Crystal record: BaSrCa2Zn2Te6 (Amm2)

This crystal was modelled from BaCaZnTe3 (Cmcm) by replacing 50% of the Ba by Sr in an ordered pattern.

How was it computed?
Structure relaxed by r2SCAN in our DFT code. Relaxed separately: the hybrid HSE06 (our DFT code) and PBEsol (our DFT code).

Computing times, on virtual CPUs of a shared AMD EPYC server
Method | k-points | One run
r2SCAN (our DFT code) | 6×6×2 | 3 min on 1 CPU
PBEsol (our DFT code) | 6×6×2 | 1.9 min on 1 CPU
r2SCAN+D3(BJ) (our DFT code) | 6×6×2 | 78 s on 1 CPU
MS-PBEl (VASP) | 6×6×2 | not given
HSE06 (our DFT code) | 5×5×2 | 95 s on 4 CPUs
HISS (our DFT code) | 5×5×2 | 92 s on 4 CPUs
One run is the wall time to compute the 12-atom cell from scratch, at fixed geometry with those k-points, plus any analysis of its bands, orbitals and charges, which differs between methods. Semilocal runs correct the energies, forces and stresses of HSE06 (our DFT code) and HISS (our DFT code) for a coarse k-mesh, and a single run's time leaves them out.

Spin-orbit coupling is left out of the properties listed below, though the crystal holds Te. The HSE06 k-mesh is coarse, which can put its gap about 0.05 eV off.

Where are the atoms?
The crystal is orthorhombic, Amm2 (No. 38), with a = 11.889 Å, b = 4.470 Å, c = 14.870 Å. Its sites are Ca 4c (0.2520, 0, 0.0016); Zn 2b (1/2, 0, 0.5326), 2a (0, 0, 0.4637); Te 2b (1/2, 0, 0.9226), 2a (0, 0, 0.0712), 4c (0.1818, 0, 0.3621), 4c (0.3250, 0, 0.6422); Sr 2b (1/2, 0, 0.2448); Ba 2a (0, 0, 0.7531).

What is known of its stability?
At 0 K, r2SCAN finds no imaginary vibration at the zone centre, though PBEsol finds almost no stiffness against one strain.

What does the calculation predict?
Property | Method and value
Band gap (eV) | r2SCAN gives 1.85, HSE06 gives 2.20, PBEsol gives 1.27
Formation energy (eV/atom) | r2SCAN gives −1.478, HSE06 gives −1.440, PBEsol gives −1.244
Volume per atom (Å³) | r2SCAN gives 32.92, HSE06 gives 33.01, PBEsol gives 31.15
Mean static permittivity | r2SCAN gives 13.5, PBEsol gives 14.9
Harmonic-mean electron mass (m_e) | r2SCAN gives 0.371, HSE06 gives 0.354, PBEsol gives 0.357
Harmonic-mean hole mass (m_e) | r2SCAN gives 0.41, HSE06 gives 0.39, PBEsol gives 0.32

In r2SCAN the gap is indirect; the valence edge is mainly Te p.